Trigonal HgSnS3 from first principles

This crystal was modelled from CdSnS3 (R-3; itself made from CdSnO3 by substitution) by replacing Cd by Hg.

GPAW relaxed the cell in PBE+D3(BJ), with GPAW's PBE PAW data sets, plane waves to 550 eV, Gaussian smearing of 0.02 eV, D3(BJ) dispersion. That geometry also served for the hybrid HSE03 (VASP). A copy was also relaxed with the machine-learned potential PET-OMat-S+D3(BJ).

Computing times, on virtual CPUs of a shared server
Method | k-points | One run
PBE+D3(BJ) (GPAW) | 5×5×5 | 3.4 min on 2 CPUs
r2SCAN (VASP) | 5×5×5 | not given
HSE03 (VASP) | 3×3×3 | not given
PET-OMat-S+D3(BJ) | n/a | under 1 s on 1 CPU
One run is the wall time to compute the 10-atom cell from scratch, at fixed geometry with those k-points, plus any analysis of its bands, orbitals and charges, which differs between methods.

Spin-orbit coupling is left out of the properties listed below, though the crystal holds Hg. The formation energy's elemental references include the S8 molecule.

Band gap (eV): PBE+D3(BJ) gives 0.56, HSE03 gives 1.19
Formation energy (eV/atom): PBE+D3(BJ) gives −0.420, PET-OMat-S+D3(BJ) gives −0.389
Volume per atom (Å³): PBE+D3(BJ) gives 22.64, PET-OMat-S+D3(BJ) gives 22.64
Bulk modulus (GPa): PET-OMat-S+D3(BJ) gives 46
Harmonic-mean electron mass (m_e): PBE+D3(BJ) gives 0.086

In PBE+D3(BJ) the gap is indirect; the valence edge is mainly S p.

At 0 K, PET-OMat-S+D3(BJ) finds no imaginary vibration in a supercell of 80 atoms.

data_HgSnS3
_symmetry_space_group_name_H-M 'R-3'
_symmetry_Int_Tables_number 148
_cell_length_a 6.575
_cell_length_b 6.575
_cell_length_c 18.144
_cell_angle_alpha 90
_cell_angle_beta 90
_cell_angle_gamma 120
loop_
_atom_site_label
_atom_site_fract_x
_atom_site_fract_y
_atom_site_fract_z
S1 0.3415 0.0486 0.0815
Hg1 0 0 0.4095
Sn1 0 0 0.1632

Sn has 6 S at 2.57 to 2.58 Å; Hg has 3 S at 2.49 Å.